SrZn2Cl4F2 (C2/m)

This crystal was derived from SrZn2F6 (C2/m) by replacing 66.7% of the F by Cl in an ordered pattern.

Method
The geometry is from r2SCAN (our DFT code, 500 eV cutoff) under symmetry constraints. Single-point runs followed with the hybrid HSE06 (VASP). Values from PBEsol (our DFT code) follow a separate relaxation.

Computing times, on virtual CPUs of a shared Intel Xeon server
Method | k-points | One run
r2SCAN (our DFT code) | 8×8×4 | 2.8 min on 2 CPUs
PBEsol (our DFT code) | 8×8×4 | 83 s on 2 CPUs
MS0 (VASP) | 8×8×4 | not given
r2SCAN+D4 (our DFT code) | 8×8×4 | 2.4 min on 1 CPU
DD-RSH-CAM (our DFT code) | 4×4×3 | 6 min on 1 CPU
HSE06 (VASP) | 4×4×3 | not given
One run is the wall time to compute the 9-atom cell from scratch, at fixed geometry with those k-points, plus any analysis of its bands, orbitals and charges, which differs between methods. One run of DD-RSH-CAM (our DFT code) leaves out the run for its permittivity.

The cell's proportions changed by 27% as it relaxed.

Properties
Property | r2SCAN | HSE06 | PBEsol
Band gap (eV) | 4.66 | 5.57 | 3.93
Formation energy (eV/atom) | −2.204 | n/a | −1.954
Volume per atom (Å³) | 21.48 | n/a | 21.20
Mean static permittivity | 7.8 | n/a | 8.4
Bulk modulus (GPa) | n/a | n/a | 39

In r2SCAN the gap is indirect; the valence edge is mainly Cl p; the conduction edge is mainly Zn s and Sr s. The hybrid DD-RSH-CAM in our DFT code disagrees on the band gap, giving 7.81 eV.

Stability
At 0 K, r2SCAN finds no imaginary vibration at the zone centre, though the machine-learned potential SevenNet-0+D3(BJ) finds it unstable, with imaginary vibration at the zone centre (down to 37i cm⁻¹).

Structure
data_SrZn2Cl4F2
_symmetry_space_group_name_H-M 'C2/m'
_symmetry_Int_Tables_number 12
_cell_length_a 11.503
_cell_length_b 4.076
_cell_length_c 8.871
_cell_angle_alpha 90
_cell_angle_beta 111.65
_cell_angle_gamma 90
loop_
_atom_site_label
_atom_site_fract_x
_atom_site_fract_y
_atom_site_fract_z
Cl1 0.0104 0 0.6814
F1 0.2968 0 0.4513
Cl2 0.6813 0 0.1453
Zn1 0.1727 0 0.5707
Sr1 0 0 0